In6GaB2Al3Sb12 (P1)

This crystal was built from In2GaAlSb4 (Cm; itself made from InGaSb2 by substitution) by replacing 66.7% of the Ga by B in an ordered pattern.

How was it computed?
We optimised the atoms and lattice with plane-wave PBEsol in VASP. For comparison we relaxed it with the machine-learned potential MACE-MPA-0.

Computing times, on virtual CPUs of a shared server
Method | k-points | One run
PBEsol (VASP) | 4×4×4 | 7.1 min on 16 CPUs
MACE-MPA-0 | n/a | under 1 s on 1 CPU
One run is the wall time to compute the 24-atom cell from scratch, at fixed geometry with those k-points, plus any analysis of its bands, orbitals and charges, which differs between methods.

Where are the atoms?
Triclinic, P1 (No. 1), with a = 8.738 Å, b = 9.783 Å, c = 9.789 Å, α = 96.3°, β = 116.3°, γ = 102.9°
Al (0.994, 0.002, 0.988), (0.002, 0.332, 0.335), (0.009, 0.667, 0.678)
B (0.496, 0.672, 0.671), (0.500, 0.995, 0.994)
Ga (0.503, 0.331, 0.338)
In (0.738, 0.994, 0.490), (0.736, 0.336, 0.831), (0.741, 0.673, 0.152), (0.262, 0.336, 0.832), (0.258, 0.677, 0.171), (0.254, 0.994, 0.508)
Sb (0.943, 0.499, 0.133), (0.935, 0.820, 0.463), (0.936, 0.172, 0.787), (0.668, 0.150, 0.255), (0.668, 0.525, 0.631), (0.653, 0.839, 0.926), (0.445, 0.809, 0.488), (0.445, 0.141, 0.821), (0.440, 0.493, 0.136), (0.217, 0.519, 0.625), (0.221, 0.859, 0.960), (0.186, 0.165, 0.287)

What does the calculation predict?
Formation energy (eV/atom): PBEsol gives 0.094, MACE-MPA-0 gives 0.041
Volume per atom (Å³): PBEsol gives 29.61, MACE-MPA-0 gives 30.82
Bulk modulus (GPa): MACE-MPA-0 gives 47

It has no band gap in PBEsol.

What is known of its stability?
At 0 K, MACE-MPA-0 finds no imaginary vibration in a supercell of 48 atoms. In PBEsol it is unstable against its elements.